Relaxed structures: CrRhPd6

Biaxial strain was applied to CrRhPd6 in the (110) plane. Positive strain is tensile. Indices refer to the conventional cell of the ordered crystal (P4/mmm). On the cubic axes of the simpler crystal in which Cr and Rh aren't told apart, (110) is of the type {100}. The atoms and the rest of the lattice relaxed, so that the only stress is the imposed one.

CrRhPd6 (P4/mmm), spin-polarized, relaxed in r2SCAN (doubtful):
{"group": "P4/mmm", "cell": {"a": 5.467, "c": 3.935}, "sites": [["Cr", "1a", 0, 0, 0], ["Pd", "2f", 0, 0.5, 0], ["Pd", "4k", 0.2494, 0.2494, 0.5], ["Rh", "1c", 0.5, 0.5, 0]]}

CrRhPd6 (P4/mmm), -1% biaxial strain in the (110) plane, spin-polarized, relaxed in r2SCAN (doubtful):
{"group": "Cmmm", "cell": {"a": 7.654, "b": 7.837, "c": 3.897}, "sites": [["Cr", "2a", 0, 0, 0], ["Pd", "4e", 0.25, 0.25, 0], ["Pd", "4h", 0.2476, 0, 0.5], ["Pd", "4j", 0, 0.2508, 0.5], ["Rh", "2b", 0, 0.5, 0]]}

CrRhPd6 (P4/mmm), -1% biaxial strain in the (110) plane, spin-polarized, relaxed in PBEsol (doubtful):
{"group": "Cmmm", "cell": {"a": 7.598, "b": 7.775, "c": 3.825}, "sites": [["Cr", "2a", 0, 0, 0], ["Pd", "4e", 0.25, 0.25, 0], ["Pd", "4h", 0.2462, 0, 0.5], ["Pd", "4j", 0, 0.2489, 0.5], ["Rh", "2b", 0, 0.5, 0]]}

CrRhPd6 (P4/mmm), -2% biaxial strain in the (110) plane, spin-polarized, relaxed in r2SCAN (doubtful):
{"group": "Cmmm", "cell": {"a": 7.577, "b": 7.944, "c": 3.857}, "sites": [["Cr", "2a", 0, 0, 0], ["Pd", "4e", 0.25, 0.25, 0], ["Pd", "4h", 0.2459, 0, 0.5], ["Pd", "4j", 0, 0.252, 0.5], ["Rh", "2b", 0, 0.5, 0]]}

CrRhPd6 (P4/mmm), -2% biaxial strain in the (110) plane, spin-polarized, relaxed in PBEsol (doubtful):
{"group": "Cmmm", "cell": {"a": 7.521, "b": 7.875, "c": 3.786}, "sites": [["Cr", "2a", 0, 0, 0], ["Pd", "4e", 0.25, 0.25, 0], ["Pd", "4h", 0.2447, 0, 0.5], ["Pd", "4j", 0, 0.2499, 0.5], ["Rh", "2b", 0, 0.5, 0]]}

CrRhPd6 (P4/mmm), -3% biaxial strain in the (110) plane, spin-polarized, relaxed in r2SCAN (doubtful):
{"group": "Cmmm", "cell": {"a": 7.5, "b": 8.052, "c": 3.818}, "sites": [["Cr", "2a", 0, 0, 0], ["Pd", "4e", 0.25, 0.25, 0], ["Pd", "4h", 0.2444, 0, 0.5], ["Pd", "4j", 0, 0.2531, 0.5], ["Rh", "2b", 0, 0.5, 0]]}

CrRhPd6 (P4/mmm), -3% biaxial strain in the (110) plane, spin-polarized, relaxed in PBEsol (doubtful):
{"group": "Cmmm", "cell": {"a": 7.445, "b": 7.974, "c": 3.748}, "sites": [["Cr", "2a", 0, 0, 0], ["Pd", "4e", 0.25, 0.25, 0], ["Pd", "4h", 0.2433, 0, 0.5], ["Pd", "4j", 0, 0.2506, 0.5], ["Rh", "2b", 0, 0.5, 0]]}

CrRhPd6 (P4/mmm), -3% biaxial strain in the (110) plane, other dimensions held, spin-polarized, relaxed in r2SCAN (doubtful):
{"group": "Cmmm", "cell": {"a": 7.5, "b": 7.731, "c": 3.818}, "sites": [["Cr", "2a", 0, 0, 0], ["Pd", "4e", 0.25, 0.25, 0], ["Pd", "4h", 0.2465, 0, 0.5], ["Pd", "4j", 0, 0.2506, 0.5], ["Rh", "2b", 0, 0.5, 0]]}

CrRhPd6 (P4/mmm), -3% biaxial strain in the (110) plane, other dimensions held, spin-polarized, relaxed in PBEsol:
{"group": "Cmmm", "cell": {"a": 7.445, "b": 7.675, "c": 3.748}, "sites": [["Cr", "2a", 0, 0, 0], ["Pd", "4e", 0.25, 0.25, 0], ["Pd", "4h", 0.2453, 0, 0.5], ["Pd", "4j", 0, 0.2486, 0.5], ["Rh", "2b", 0, 0.5, 0]]}
